Relaxed structures: TiB2

Films of TiB2 with (10-11) faces were cut to different thicknesses. Each has the bulk's composition, and bare surfaces. The in-plane lattice was held at the bulk's, and all atoms relaxed.

The (10-11) surface of TiB2 (P6/mmm), 6.1 Å film, relaxed in r2SCAN:
9
Lattice="3.0247 0 0 -1.5123 4.1529 0 0 0 17.7137" pbc="T T F"
B 0 3.385 6.585
Ti 1.512 1.7 6.858
B 1.512 4.017 7.039
B 0 0.98 8.517
Ti 0 3.342 8.857
B 1.512 1.551 9.197
B 1.512 2.667 10.675
Ti 0 0.83 10.855
B 0 3.299 11.129

The (10-11) surface of TiB2 (P6/mmm), 6.1 Å film, relaxed in PBEsol:
9
Lattice="3.0173 0 0 -1.5087 4.1197 0 0 0 17.7137" pbc="T T F"
B 0 3.343 6.599
Ti 1.509 1.671 6.874
B 1.509 3.974 7.06
B 0 0.97 8.516
Ti 0 3.315 8.857
B 1.509 1.54 9.198
B 1.509 2.656 10.654
Ti 0 0.84 10.84
B 0 3.287 11.114

The (10-11) surface of TiB2 (P6/mmm), 8.1 Å film, relaxed in r2SCAN:
12
Lattice="3.0247 0 0 -1.5123 4.1529 0 0 0 19.7339" pbc="T T F"
B 0 3.395 6.566
Ti 1.512 1.729 6.846
B 1.512 4.025 7.044
B 0 0.992 8.48
Ti 0 3.353 8.88
B 1.512 1.558 9.165
B 1.512 2.643 10.569
Ti 0 0.848 10.854
B 0 3.209 11.254
B 1.512 0.176 12.69
Ti 1.512 2.473 12.888
B 0 0.807 13.168

The (10-11) surface of TiB2 (P6/mmm), 8.1 Å film, relaxed in PBEsol:
12
Lattice="3.0173 0 0 -1.5087 4.1197 0 0 0 19.7339" pbc="T T F"
B 0 3.342 6.588
Ti 1.509 1.685 6.868
B 1.509 3.972 7.069
B 0 0.974 8.49
Ti 0 3.319 8.884
B 1.509 1.539 9.172
B 1.509 2.629 10.562
Ti 0 0.849 10.85
B 0 3.194 11.244
B 1.509 0.196 12.665
Ti 1.509 2.483 12.866
B 0 0.826 13.146

The (10-11) surface of TiB2 (P6/mmm), 10.1 Å film, relaxed in r2SCAN:
15
Lattice="3.0247 0 0 -1.5123 4.1529 0 0 0 21.7541" pbc="T T F"
B 0 3.411 6.562
Ti 1.512 1.738 6.843
B 1.512 4.042 7.037
B 0 1.007 8.474
Ti 0 3.37 8.873
B 1.512 1.563 9.163
B 1.512 2.656 10.544
Ti 0 0.86 10.877
B 0 3.216 11.21
B 1.512 0.156 12.591
Ti 1.512 2.502 12.881
B 0 0.712 13.28
B 0 1.83 14.717
Ti 0 4.134 14.912
B 1.512 2.461 15.192

The (10-11) surface of TiB2 (P6/mmm), 10.1 Å film, relaxed in PBEsol:
15
Lattice="3.0173 0 0 -1.5087 4.1197 0 0 0 21.7541" pbc="T T F"
B 0 3.351 6.59
Ti 1.509 1.687 6.87
B 1.509 3.98 7.067
B 0 0.979 8.49
Ti 0 3.326 8.882
B 1.509 1.536 9.176
B 1.509 2.633 10.546
Ti 0 0.853 10.877
B 0 3.193 11.209
B 1.509 0.17 12.578
Ti 1.509 2.5 12.872
B 0 0.726 13.264
B 0 1.845 14.687
Ti 1.509 0.019 14.884
B 1.509 2.475 15.164

The (10-11) surface of TiB2 (P6/mmm), 12.1 Å film, relaxed in r2SCAN:
18
Lattice="3.0247 0 0 -1.5123 4.1529 0 0 0 23.7743" pbc="T T F"
B 0 3.422 6.556
Ti 1.512 1.749 6.838
B 1.512 4.054 7.029
B 0 1.02 8.467
Ti 0 3.378 8.865
B 1.512 1.576 9.158
B 1.512 2.667 10.539
Ti 0 0.874 10.869
B 0 3.223 11.207
B 1.512 0.167 12.567
Ti 1.512 2.516 12.906
B 0 0.724 13.235
B 0 1.815 14.616
Ti 1.512 0.013 14.909
B 1.512 2.371 15.307
B 1.512 3.489 16.746
Ti 0 1.641 16.937
B 0 4.122 17.219

The (10-11) surface of TiB2 (P6/mmm), 12.1 Å film, relaxed in PBEsol:
18
Lattice="3.0173 0 0 -1.5087 4.1197 0 0 0 23.7743" pbc="T T F"
B 0 3.352 6.589
Ti 1.509 1.69 6.872
B 1.509 3.983 7.065
B 0 0.983 8.489
Ti 0 3.325 8.881
B 1.509 1.539 9.177
B 1.509 2.634 10.547
Ti 0 0.857 10.874
B 0 3.191 11.212
B 1.509 0.172 12.563
Ti 1.509 2.506 12.9
B 0 0.73 13.227
B 0 1.824 14.597
Ti 1.509 0.039 14.894
B 1.509 2.381 15.286
B 1.509 3.5 16.709
Ti 0 1.674 16.902
B 1.509 0.011 17.186
